Relaxed structures: ZrNi

Hydrostatic pressure was applied to ZrNi. The atoms and the lattice relaxed at each pressure.

ZrNi (Cmcm), relaxed in PW91 (SIESTA):
{"group": "Cmcm", "cell": {"a": 3.311, "b": 9.95, "c": 4.074}, "sites": [["Ni", "4c", 0, 0.0828, 0.25], ["Zr", "4c", 0, 0.3606, 0.25]]}

ZrNi (Cmcm), at 5 GPa, relaxed in PBEsol (VASP):
{"group": "Cmcm", "cell": {"a": 3.223, "b": 9.762, "c": 3.982}, "sites": [["Ni", "4c", 0, 0.083, 0.25], ["Zr", "4c", 0, 0.3604, 0.25]]}

ZrNi (Cmcm), at 5 GPa, relaxed in PW91 (SIESTA):
{"group": "Cmcm", "cell": {"a": 3.263, "b": 9.857, "c": 4.044}, "sites": [["Ni", "4c", 0, 0.0832, 0.25], ["Zr", "4c", 0, 0.36, 0.25]]}

ZrNi (Cmcm), at 10 GPa, relaxed in PBEsol (VASP):
{"group": "Cmcm", "cell": {"a": 3.18, "b": 9.673, "c": 3.96}, "sites": [["Ni", "4c", 0, 0.0832, 0.25], ["Zr", "4c", 0, 0.3598, 0.25]]}

ZrNi (Cmcm), at 10 GPa, relaxed in PW91 (SIESTA):
{"group": "Cmcm", "cell": {"a": 3.215, "b": 9.765, "c": 4.019}, "sites": [["Ni", "4c", 0, 0.0836, 0.25], ["Zr", "4c", 0, 0.3595, 0.25]]}

ZrNi (Cmcm), at 15 GPa, relaxed in PBEsol (VASP):
{"group": "Cmcm", "cell": {"a": 3.137, "b": 9.595, "c": 3.945}, "sites": [["Ni", "4c", 0, 0.0832, 0.25], ["Zr", "4c", 0, 0.3593, 0.25]]}

ZrNi (Cmcm), at 15 GPa, relaxed in PW91 (SIESTA):
{"group": "Cmcm", "cell": {"a": 3.178, "b": 9.683, "c": 3.993}, "sites": [["Ni", "4c", 0, 0.0833, 0.25], ["Zr", "4c", 0, 0.359, 0.25]]}
